Relaxed structures: LiMnPO4

In LiMnPO4, every Mn atom was replaced by Mg, Ni or Hg. Each began in the structure of LiMnPO4, and the atoms and the lattice relaxed within its symmetry.

LiNiPO4 (Pnma), spin-polarized, not the ground state, relaxed in PBEsol (VASP):
{"group": "Pnma", "cell": {"a": 9.972, "b": 5.816, "c": 4.662}, "sites": [["Li", "4b", 0, 0, 0.5], ["Ni", "4c", 0.2266, 0.25, 0.0132], ["O", "4c", 0.0502, 0.25, 0.7995], ["O", "4c", 0.0978, 0.75, 0.7494], ["O", "8d", 0.1669, 0.5393, 0.2213], ["P", "4c", 0.0944, 0.75, 0.0778]]}

LiMgPO4 (Pnma), held on the lattice of LiMnPO4, relaxed in PBEsol (VASP):
{"group": "Pnma", "cell": {"a": 10.387, "b": 6.078, "c": 4.719}, "sites": [["Li", "4b", 0, 0, 0.5], ["Mg", "4c", 0.2207, 0.25, 0.0139], ["O", "4c", 0.0436, 0.25, 0.8076], ["O", "4c", 0.1038, 0.75, 0.7524], ["O", "8d", 0.1671, 0.5473, 0.2143], ["P", "4c", 0.0967, 0.75, 0.0783]]}
